Zr2Ta2WRe (C2/m)

This crystal was derived from Zr2V2WRe (C2/m; itself made from ZrVW by substitution) by replacing V by Ta.

The DFT code relaxed the cell in PBEsol, with the DFT code's soft PAW datasets, plane waves to 420 eV, Gaussian smearing of 0.1 eV. A copy was also relaxed with the machine-learned potential SevenNet-l3i5 and r2SCAN.

Computing times, on virtual CPUs of a shared Intel Xeon (Granite Rapids) server
Method | k-points | One run
PBEsol | 9×9×9 | 3.7 min on 1 CPU
r2SCAN | 9×9×9 | 3.1 min on 1 CPU
SevenNet-l3i5 | n/a | under 1 s on 1 CPU
One run is the wall time to compute the 6-atom cell from scratch, at fixed geometry with those k-points, plus any analysis of its bands, orbitals and charges, which differs between methods.

The density of states is a broadened average over interpolated bands, and can be 20% or more from the value at the Fermi level itself.

Monoclinic, C2/m (No. 12), with a = 9.203 Å, b = 5.529 Å, c = 5.308 Å, β = 124.1°
Ta 4f (1/4, 1/4, 1/2)
Zr 4i (0.373, 0, 0.123)
W 2a (0, 0, 0)
Re 2c (0, 0, 1/2)

Property | PBEsol | SevenNet-l3i5 | r2SCAN
Formation energy (eV/atom) | −0.214 | −0.200 | −0.246
Volume per atom (Å³) | 18.63 | 19.34 | 19.04
Bulk modulus (GPa) | 205 | 198 | n/a
Density of states at E_F (states/eV per atom) | 0.61 | n/a | 0.58
Shear modulus (GPa) | 78 | 48 | n/a
Highest phonon at Γ (cm⁻¹) | 256 | 223 | n/a

It has no band gap in PBEsol.

At 0 K, PBEsol finds no imaginary vibration at the zone centre.